Relaxed structures: Ti3CoS6

The Ti and Co atoms of Ti3CoS6 were arranged in different patterns on the sites that they share. All patterns used one cell of 20 atoms with 8 of these sites, and the atoms and the lattice relaxed.

Ti3CoS6 (R-3), relaxed in r2SCAN (VASP):
{"group": "R-3", "cell": {"a": 5.851, "c": 16.696}, "sites": [["Co", "3a", 0, 0, 0], ["S", "18f", 0.0039, 0.3275, 0.0799], ["Ti", "3b", 0, 0, 0.5], ["Ti", "6c", 0, 0, 0.1715]]}

Ti3CoS6 (R3), R3 order with 55% unlike pairs, spin-polarized, relaxed in PBEsol (VASP):
{"group": "R3", "cell": {"a": 5.822, "c": 33.929}, "sites": [["Co", "3a", 0, 0, 0.5846], ["Co", "3a", 0, 0, 0.7503], ["S", "9b", 0.0057, 0.336, 0.2089], ["S", "9b", 0.0059, 0.6697, 0.2916], ["S", "9b", 0.0074, 0.6671, 0.458], ["S", "9b", 0.0089, 0.341, 0.3748], ["Ti", "3a", 0, 0, 0.083], ["Ti", "3a", 0, 0, 0.2504], ["Ti", "3a", 0, 0, 0.4152], ["Ti", "3a", 0, 0, 0.4999], ["Ti", "3a", 0, 0, 0.9169], ["Ti", "3a", 0, 0, 0.9999]]}

Ti3CoS6 (R3), R3 order with 50% unlike pairs, spin-polarized, relaxed in r2SCAN (VASP):
{"group": "R3", "cell": {"a": 5.921, "c": 34.337}, "sites": [["Co", "3a", 0, 0, 0.4996], ["Co", "3a", 0, 0, 0.7502], ["S", "9b", 0.0029, 0.6629, 0.1251], ["S", "9b", 0.0033, 0.6695, 0.9575], ["S", "9b", 0.0042, 0.3357, 0.2069], ["S", "9b", 0.0054, 0.337, 0.7092], ["Ti", "3a", 0, 0, 0.0029], ["Ti", "3a", 0, 0, 0.0883], ["Ti", "3a", 0, 0, 0.2477], ["Ti", "3a", 0, 0, 0.4181], ["Ti", "3a", 0, 0, 0.5826], ["Ti", "3a", 0, 0, 0.9142]]}

Ti3CoS6 (R3), R3 order with 50% unlike pairs, spin-polarized, relaxed in PBEsol (VASP):
{"group": "R3", "cell": {"a": 5.759, "c": 33.55}, "sites": [["Co", "3a", 0, 0, 0.2473], ["Co", "3a", 0, 0, 0.5017], ["S", "9b", 0.0004, 0.3228, 0.2902], ["S", "9b", 0.0008, 0.3286, 0.4624], ["S", "9b", 0.0044, 0.677, 0.2058], ["S", "9b", 0.0052, 0.6668, 0.375], ["Ti", "3a", 0, 0, 0.0865], ["Ti", "3a", 0, 0, 0.418], ["Ti", "3a", 0, 0, 0.5811], ["Ti", "3a", 0, 0, 0.7538], ["Ti", "3a", 0, 0, 0.9133], ["Ti", "3a", 0, 0, 0.9984]]}

Ti3CoS6 (R3), R3 order with 45% unlike pairs, spin-polarized, relaxed in r2SCAN (VASP):
{"group": "R3", "cell": {"a": 5.937, "c": 34.123}, "sites": [["Co", "3a", 0, 0, 0.585], ["Co", "3a", 0, 0, 0.999], ["S", "9b", 0.0011, 0.6636, 0.1247], ["S", "9b", 0.0016, 0.331, 0.2088], ["S", "9b", 0.0023, 0.672, 0.958], ["S", "9b", 0.0045, 0.3359, 0.707], ["Ti", "3a", 0, 0, 0.0829], ["Ti", "3a", 0, 0, 0.2532], ["Ti", "3a", 0, 0, 0.4139], ["Ti", "3a", 0, 0, 0.5043], ["Ti", "3a", 0, 0, 0.7482], ["Ti", "3a", 0, 0, 0.918]]}

Ti3CoS6 (R3), R3 order with 45% unlike pairs, spin-polarized, relaxed in PBEsol (VASP):
{"group": "R3", "cell": {"a": 5.78, "c": 33.639}, "sites": [["Co", "3a", 0, 0, 0.5877], ["Co", "3a", 0, 0, 0.998], ["S", "9b", 0.0003, 0.3286, 0.0374], ["S", "9b", 0.0026, 0.6725, 0.6274], ["S", "9b", 0.0039, 0.667, 0.4579], ["S", "9b", 0.007, 0.3353, 0.2102], ["Ti", "3a", 0, 0, 0.0816], ["Ti", "3a", 0, 0, 0.2541], ["Ti", "3a", 0, 0, 0.4124], ["Ti", "3a", 0, 0, 0.5019], ["Ti", "3a", 0, 0, 0.746], ["Ti", "3a", 0, 0, 0.919]]}
